Relaxed structures: AlB5N5As

In AlB5N5As, every B atom was replaced by P, Ga or In. Each began in the structure of AlB5N5As, and the atoms and the lattice relaxed within its symmetry.

AlB5N5As (P-6m2), unstable to distortion according to a learned potential, relaxed in r2SCAN+D3(BJ) (VASP):
{"group": "P-6m2", "cell": {"a": 2.82, "c": 19.605}, "sites": [["Al", "1b", 0, 0, 0.5], ["As", "1a", 0, 0, 0], ["B", "1e", "2/3", "1/3", 0], ["B", "2g", 0, 0, 0.1738], ["B", "2i", "2/3", "1/3", 0.3385], ["N", "1d", "1/3", "2/3", 0.5], ["N", "2g", 0, 0, 0.3384], ["N", "2h", "1/3", "2/3", 0.1739]]}

AlB5N5As (P-6m2), unstable to distortion according to a learned potential, relaxed in rev-vdW-DF2 (VASP):
{"group": "P-6m2", "cell": {"a": 2.837, "c": 19.386}, "sites": [["Al", "1b", 0, 0, 0.5], ["As", "1a", 0, 0, 0], ["B", "1e", "2/3", "1/3", 0], ["B", "2g", 0, 0, 0.1728], ["B", "2i", "2/3", "1/3", 0.3377], ["N", "1d", "1/3", "2/3", 0.5], ["N", "2g", 0, 0, 0.3376], ["N", "2h", "1/3", "2/3", 0.1729]]}

AlP5N5As (P-6m2), unstable to distortion according to a learned potential, relaxed in rev-vdW-DF2 (VASP):
{"group": "P-6m2", "cell": {"a": 3.453, "c": 15.59}, "sites": [["Al", "1b", 0, 0, 0.5], ["As", "1a", 0, 0, 0], ["N", "1d", "1/3", "2/3", 0.5], ["N", "2g", 0, 0, 0.3678], ["N", "2h", "1/3", "2/3", 0.1917], ["P", "1e", "2/3", "1/3", 0], ["P", "2g", 0, 0, 0.1684], ["P", "2i", "2/3", "1/3", 0.3257]]}

AlGa5N5As (P-6m2), unstable to distortion according to a learned potential, relaxed in rev-vdW-DF2 (VASP):
{"group": "P-6m2", "cell": {"a": 3.457, "c": 16.844}, "sites": [["Al", "1b", 0, 0, 0.5], ["As", "1a", 0, 0, 0], ["Ga", "1e", "2/3", "1/3", 0], ["Ga", "2g", 0, 0, 0.2025], ["Ga", "2i", "2/3", "1/3", 0.3625], ["N", "1d", "1/3", "2/3", 0.5], ["N", "2g", 0, 0, 0.3667], ["N", "2h", "1/3", "2/3", 0.2019]]}

AlIn5N5As (P-6m2), unstable to distortion according to a learned potential, relaxed in rev-vdW-DF2 (VASP):
{"group": "P-6m2", "cell": {"a": 3.85, "c": 16.101}, "sites": [["Al", "1b", 0, 0, 0.5], ["As", "1a", 0, 0, 0], ["In", "1e", "2/3", "1/3", 0], ["In", "2g", 0, 0, 0.2099], ["In", "2i", "2/3", "1/3", 0.3696], ["N", "1d", "1/3", "2/3", 0.5], ["N", "2g", 0, 0, 0.3762], ["N", "2h", "1/3", "2/3", 0.2136]]}
